Crystal record: Sc2TeN (P4/mmm)

This crystal was built from ScSe (Fm-3m) by replacing 50% of the Se by Te in an ordered pattern, then replacing Se by N.

r2SCAN: meta-GGA DFT (VASP), gave the structure
HSE06: hybrid DFT (VASP), relaxed for itself
PBEsol: plane-wave DFT (VASP), relaxed for itself
PET-OMAD-S: machine-learned potential, relaxed for itself

Computing times, on virtual CPUs of a shared Intel Xeon server
Method | k-points | One run
r2SCAN (VASP) | 10×10×7 | 3 min on 1 CPU
PBEsol (VASP) | 10×10×7 | 60 s on 1 CPU
rSCAN (VASP) | 10×10×7 | 2.6 min on 1 CPU
r2SCAN-L (VASP) | 10×10×7 | 12 min on 1 CPU
HSE06 (VASP) | 8×8×6 | 4.7 min on 16 CPUs
PET-OMAD-S | n/a | under 1 s on 1 CPU
One run is the wall time to compute the 4-atom cell from scratch, at fixed geometry with those k-points, plus any analysis of its bands, orbitals and charges, which differs between methods. HSE06 (VASP) takes its exact exchange from every second k-point along each axis.

A machine-learned potential finds that this structure, once disturbed, distorts and gains at least 532 meV per atom. HSE06 tends to make a metal's bands too wide and its moments too large, so a GGA is often nearer to measurement. The density of states is a broadened average over interpolated bands, and can be 20% or more from the value at the Fermi level itself.

The crystal is tetragonal (P4/mmm). Its primitive cell in extended XYZ format, in Å:
4
Lattice="2.6741 -2.6741 0 2.6741 2.6741 0 0 0 5.3412" pbc="T T T"
Sc 0 0 0
Sc 2.674 0 2.671
Te 0 0 2.671
N 2.674 0 0

At 0 K, PBEsol finds it unstable, with imaginary vibration at the zone centre (down to 241i cm⁻¹).

Formation energy (eV/atom): r2SCAN gives −0.762, HSE06 gives −0.674, PBEsol gives −0.685, PET-OMAD-S gives −0.718
Volume per atom (Å³): r2SCAN gives 19.10, HSE06 gives 18.82, PBEsol gives 18.49, PET-OMAD-S gives 18.45
Bulk modulus (GPa): r2SCAN gives 99, PBEsol gives 100, PET-OMAD-S gives 107
Density of states at E_F (states/eV per atom): r2SCAN gives 0.35, HSE06 gives 0.25, PBEsol gives 0.36
Shear modulus (GPa): r2SCAN gives 64, PBEsol gives 62, PET-OMAD-S gives 63
Debye temperature from elasticity (K): r2SCAN gives 439, PBEsol gives 431, PET-OMAD-S gives 435
Highest phonon at Γ (cm⁻¹): PBEsol gives 398, PET-OMAD-S gives 406

It has no band gap in r2SCAN, and the states at the Fermi level are mainly Sc d. It has none in HSE06 either.